Relaxed structures: B6O

In B6O, every B atom was replaced by Al, Ga or In. Each began in the structure of B6O, and the atoms and the lattice relaxed within its symmetry.

B6O (R-3m), relaxed in LDA (GPAW):
{"group": "R-3m", "cell": {"a": 5.324, "c": 12.137}, "sites": [["B", "18h", 0.0174, 0.5087, 0.3069], ["B", "18h", 0.1102, 0.2205, 0.8876], ["O", "6c", 0, 0, 0.3783]]}

Ga6O (R-3m), relaxed in LDA (GPAW):
{"group": "R-3m", "cell": {"a": 7.324, "c": 18.266}, "sites": [["Ga", "18h", 0.0372, 0.5186, 0.3063], ["Ga", "18h", 0.0962, 0.5481, 0.5555], ["O", "6c", 0, 0, 0.3763]]}

In6O (R-3m), relaxed in r2SCAN (VASP):
{"group": "R-3m", "cell": {"a": 8.341, "c": 21.351}, "sites": [["In", "18h", 0.0446, 0.5223, 0.3054], ["In", "18h", 0.0917, 0.5458, 0.5566], ["O", "6c", 0, 0, 0.3698]]}

In6O (R-3m), relaxed in PBEsol (VASP):
{"group": "R-3m", "cell": {"a": 8.373, "c": 21.047}, "sites": [["In", "18h", 0.0471, 0.5235, 0.3052], ["In", "18h", 0.0927, 0.5463, 0.5569], ["O", "6c", 0, 0, 0.3742]]}
